Relaxed structures: CaSr3Pd

In CaSr3Pd, a fraction x of the Pd atoms was replaced by Ni. Every composition used one cell of 10 atoms with 2 of these sites, and the atoms and the lattice relaxed.

CaSr3Pd (Fmm2), relaxed in PBEsol (our DFT code):
{"group": "Fmm2", "cell": {"a": 8.426, "b": 8.427, "c": 11.664}, "sites": [["Ca", "4a", 0, 0, 0.9994], ["Pd", "4a", 0, 0, 0.2389], ["Sr", "4a", 0, 0, 0.4927], ["Sr", "8b", 0.25, 0.25, 0.246]]}

CaSr3Pd (Fmm2), relaxed in HSE06 (our DFT code):
{"group": "Fmm2", "cell": {"a": 8.604, "b": 8.611, "c": 12.021}, "sites": [["Ca", "4a", 0, 0, 0.0016], ["Pd", "4a", 0, 0, 0.2389], ["Sr", "4a", 0, 0, 0.4904], ["Sr", "8b", 0.25, 0.25, 0.246]]}

CaSr3Pd (Fmm2), relaxed in LDA (SIESTA):
{"group": "Fmm2", "cell": {"a": 8.253, "b": 8.262, "c": 11.105}, "sites": [["Ca", "4a", 0, 0, 0.0077], ["Pd", "4a", 0, 0, 0.7623], ["Sr", "4a", 0, 0, 0.5004], ["Sr", "8b", 0.25, 0.25, 0.2534]]}

Ca2Sr6NiPd (Amm2), relaxed in HSE06 (our DFT code):
{"group": "Amm2", "cell": {"a": 8.513, "b": 8.522, "c": 12.001}, "sites": [["Ca", "2a", 0, 0, 0.9916], ["Ca", "2b", 0.5, 0, 0.4989], ["Ni", "2a", 0, 0, 0.7598], ["Pd", "2b", 0.5, 0, 0.2618], ["Sr", "2a", 0, 0, 0.5141], ["Sr", "2b", 0.5, 0, 0.0104], ["Sr", "8f", 0.2465, 0.2475, 0.7544]]}

Ca2Sr6NiPd (Amm2), relaxed in LDA (SIESTA):
{"group": "Amm2", "cell": {"a": 8.14, "b": 8.133, "c": 11.139}, "sites": [["Ca", "2a", 0, 0, 0.9968], ["Ca", "2b", 0.5, 0, 0.5078], ["Ni", "2a", 0, 0, 0.7603], ["Pd", "2b", 0.5, 0, 0.2634], ["Sr", "2a", 0, 0, 0.5076], ["Sr", "2b", 0.5, 0, 0.0022], ["Sr", "8f", 0.2448, 0.2477, 0.754]]}

CaSr3Ni (Fmm2), relaxed in PBEsol (our DFT code):
{"group": "Fmm2", "cell": {"a": 8.232, "b": 8.252, "c": 11.628}, "sites": [["Ca", "4a", 0, 0, 0.006], ["Ni", "4a", 0, 0, 0.2393], ["Sr", "4a", 0, 0, 0.4872], ["Sr", "8b", 0.25, 0.25, 0.2452]]}

CaSr3Ni (Fmm2), relaxed in HSE06 (our DFT code):
{"group": "Fmm2", "cell": {"a": 8.418, "b": 8.433, "c": 11.979}, "sites": [["Ca", "4a", 0, 0, 0.008], ["Ni", "4a", 0, 0, 0.2396], ["Sr", "4a", 0, 0, 0.485], ["Sr", "8b", 0.25, 0.25, 0.2452]]}

CaSr3Ni (Fmm2), relaxed in LDA (SIESTA):
{"group": "Fmm2", "cell": {"a": 8.011, "b": 8.025, "c": 11.153}, "sites": [["Ca", "4a", 0, 0, 0.0029], ["Ni", "4a", 0, 0, 0.2385], ["Sr", "4a", 0, 0, 0.4907], ["Sr", "8b", 0.25, 0.25, 0.2454]]}
